Relaxed structures: LaN

In LaN, every La atom was replaced by In or Lu. Each began in the structure of LaN, and the atoms and the lattice relaxed within its symmetry.

LaN (F-43m), relaxed in r2SCAN (our DFT code):
{"group": "F-43m", "cell": {"a": 5.605}, "sites": [["La", "4a", 0, 0, 0], ["N", "4c", 0.25, 0.25, 0.25]]}

LaN (F-43m), relaxed in PBEsol (our DFT code):
{"group": "F-43m", "cell": {"a": 5.546}, "sites": [["La", "4a", 0, 0, 0], ["N", "4c", 0.25, 0.25, 0.25]]}

LaN (F-43m), relaxed in AM05 (ABINIT):
{"group": "F-43m", "cell": {"a": 5.55}, "sites": [["La", "4a", 0, 0, 0], ["N", "4c", 0.25, 0.25, 0.25]]}

LaN (F-43m), relaxed in r2SCAN-L (VASP):
{"group": "F-43m", "cell": {"a": 5.601}, "sites": [["La", "4a", 0, 0, 0], ["N", "4c", 0.25, 0.25, 0.25]]}

LaN (F-43m), relaxed in MS2 (GPAW):
{"group": "F-43m", "cell": {"a": 5.569}, "sites": [["La", "4a", 0, 0, 0], ["N", "4c", 0.25, 0.25, 0.25]]}

LaN (F-43m), relaxed in HSE06 (our DFT code):
{"group": "F-43m", "cell": {"a": 5.592}, "sites": [["La", "4a", 0, 0, 0], ["N", "4c", 0.25, 0.25, 0.25]]}

LaN (F-43m), relaxed in r2SCANh (VASP):
{"group": "F-43m", "cell": {"a": 5.598}, "sites": [["La", "4a", 0, 0, 0], ["N", "4c", 0.25, 0.25, 0.25]]}

InN (F-43m), relaxed in AM05 (ABINIT):
{"group": "F-43m", "cell": {"a": 4.995}, "sites": [["In", "4a", 0, 0, 0], ["N", "4c", 0.25, 0.25, 0.25]]}

InN (F-43m), relaxed in r2SCANh (VASP):
{"group": "F-43m", "cell": {"a": 4.981}, "sites": [["In", "4a", 0, 0, 0], ["N", "4c", 0.25, 0.25, 0.25]]}

LuN (F-43m), relaxed in r2SCAN (our DFT code):
{"group": "F-43m", "cell": {"a": 5.103}, "sites": [["Lu", "4a", 0, 0, 0], ["N", "4c", 0.25, 0.25, 0.25]]}

LuN (F-43m), relaxed in PBEsol (our DFT code):
{"group": "F-43m", "cell": {"a": 5.072}, "sites": [["Lu", "4a", 0, 0, 0], ["N", "4c", 0.25, 0.25, 0.25]]}

LuN (F-43m), relaxed in AM05 (ABINIT):
{"group": "F-43m", "cell": {"a": 5.068}, "sites": [["Lu", "4a", 0, 0, 0], ["N", "4c", 0.25, 0.25, 0.25]]}

LuN (F-43m), relaxed in r2SCAN-L (VASP):
{"group": "F-43m", "cell": {"a": 5.125}, "sites": [["Lu", "4a", 0, 0, 0], ["N", "4c", 0.25, 0.25, 0.25]]}

LuN (F-43m), relaxed in MS2 (GPAW):
{"group": "F-43m", "cell": {"a": 5.078}, "sites": [["Lu", "4a", 0, 0, 0], ["N", "4c", 0.25, 0.25, 0.25]]}

LuN (F-43m), relaxed in HSE06 (our DFT code):
{"group": "F-43m", "cell": {"a": 5.127}, "sites": [["Lu", "4a", 0, 0, 0], ["N", "4c", 0.25, 0.25, 0.25]]}

LuN (F-43m), relaxed in r2SCANh (VASP):
{"group": "F-43m", "cell": {"a": 5.129}, "sites": [["Lu", "4a", 0, 0, 0], ["N", "4c", 0.25, 0.25, 0.25]]}
